Relaxed structures: RuCu9Al2

In RuCu9Al2 at 2.5 GPa, every Ru atom was replaced by Co, Ni or W. Each began in the structure of RuCu9Al2, and the atoms and the lattice relaxed at 2.5 GPa within its symmetry.

RuCu9Al2 (P-3m1), at 2.5 GPa, relaxed in PBEsol (VASP):
{"group": "P-3m1", "cell": {"a": 4.062, "c": 9.94}, "sites": [["Al", "2d", "1/3", "2/3", 0.6669], ["Cu", "1b", 0, 0, 0.5], ["Cu", "2c", 0, 0, 0.2526], ["Cu", "2d", "1/3", "2/3", 0.1633], ["Cu", "2d", "1/3", "2/3", 0.4178], ["Cu", "2d", "1/3", "2/3", 0.9119], ["Ru", "1a", 0, 0, 0]]}

CoCu9Al2 (P-3m1), at 2.5 GPa, spin-polarized, relaxed in PBEsol (VASP):
{"group": "P-3m1", "cell": {"a": 4.03, "c": 9.849}, "sites": [["Al", "2d", "1/3", "2/3", 0.6701], ["Co", "1a", 0, 0, 0], ["Cu", "1b", 0, 0, 0.5], ["Cu", "2c", 0, 0, 0.2466], ["Cu", "2d", "1/3", "2/3", 0.1648], ["Cu", "2d", "1/3", "2/3", 0.4179], ["Cu", "2d", "1/3", "2/3", 0.9199]]}

NiCu9Al2 (P-3m1), at 2.5 GPa, relaxed in PBEsol (VASP):
{"group": "P-3m1", "cell": {"a": 4.027, "c": 9.849}, "sites": [["Al", "2d", "1/3", "2/3", 0.6692], ["Cu", "1b", 0, 0, 0.5], ["Cu", "2c", 0, 0, 0.2465], ["Cu", "2d", "1/3", "2/3", 0.1647], ["Cu", "2d", "1/3", "2/3", 0.417], ["Cu", "2d", "1/3", "2/3", 0.92], ["Ni", "1a", 0, 0, 0]]}

WCu9Al2 (P-3m1), at 2.5 GPa, relaxed in PBEsol (VASP):
{"group": "P-3m1", "cell": {"a": 4.079, "c": 10.004}, "sites": [["Al", "2d", "1/3", "2/3", 0.6649], ["Cu", "1b", 0, 0, 0.5], ["Cu", "2c", 0, 0, 0.254], ["Cu", "2d", "1/3", "2/3", 0.1611], ["Cu", "2d", "1/3", "2/3", 0.4167], ["Cu", "2d", "1/3", "2/3", 0.9075], ["W", "1a", 0, 0, 0]]}
